Relaxed structures: Hf4AlN3

Biaxial strain was applied to Hf4AlN3 in the (0001) plane. Positive strain is tensile. Indices refer to the conventional cell of the ordered crystal (P63/mmc). The atoms and the rest of the lattice relaxed, so that the only stress is the imposed one.

Hf4AlN3 (P63/mmc), -1% biaxial strain in the (0001) plane, relaxed in PBEsol (VASP):
{"group": "P6_3/mmc", "cell": {"a": 3.133, "c": 24.784}, "sites": [["Al", "2c", "1/3", "2/3", 0.25], ["Hf", "4e", 0, 0, 0.1572], ["Hf", "4f", "1/3", "2/3", 0.0545], ["N", "2a", 0, 0, 0], ["N", "4f", "1/3", "2/3", 0.6054]]}

Hf4AlN3 (P63/mmc), -0.5% biaxial strain in the (0001) plane, relaxed in PBEsol (VASP):
{"group": "P6_3/mmc", "cell": {"a": 3.149, "c": 24.69}, "sites": [["Al", "2c", "1/3", "2/3", 0.25], ["Hf", "4e", 0, 0, 0.1572], ["Hf", "4f", "1/3", "2/3", 0.0545], ["N", "2a", 0, 0, 0], ["N", "4f", "1/3", "2/3", 0.6054]]}

Hf4AlN3 (P63/mmc), +0.5% biaxial strain in the (0001) plane, relaxed in PBEsol (VASP):
{"group": "P6_3/mmc", "cell": {"a": 3.181, "c": 24.497}, "sites": [["Al", "2c", "1/3", "2/3", 0.25], ["Hf", "4e", 0, 0, 0.1571], ["Hf", "4f", "1/3", "2/3", 0.0545], ["N", "2a", 0, 0, 0], ["N", "4f", "1/3", "2/3", 0.6053]]}

Hf4AlN3 (P63/mmc), +1% biaxial strain in the (0001) plane, relaxed in PBEsol (VASP):
{"group": "P6_3/mmc", "cell": {"a": 3.197, "c": 24.406}, "sites": [["Al", "2c", "1/3", "2/3", 0.25], ["Hf", "4e", 0, 0, 0.157], ["Hf", "4f", "1/3", "2/3", 0.0545], ["N", "2a", 0, 0, 0], ["N", "4f", "1/3", "2/3", 0.6052]]}

Hf4AlN3 (P63/mmc), +1% biaxial strain in the (0001) plane, other dimensions held, relaxed in PBEsol (VASP):
{"group": "P6_3/mmc", "cell": {"a": 3.197, "c": 24.595}, "sites": [["Al", "2c", "1/3", "2/3", 0.25], ["Hf", "4e", 0, 0, 0.1567], ["Hf", "4f", "1/3", "2/3", 0.0544], ["N", "2a", 0, 0, 0], ["N", "4f", "1/3", "2/3", 0.605]]}
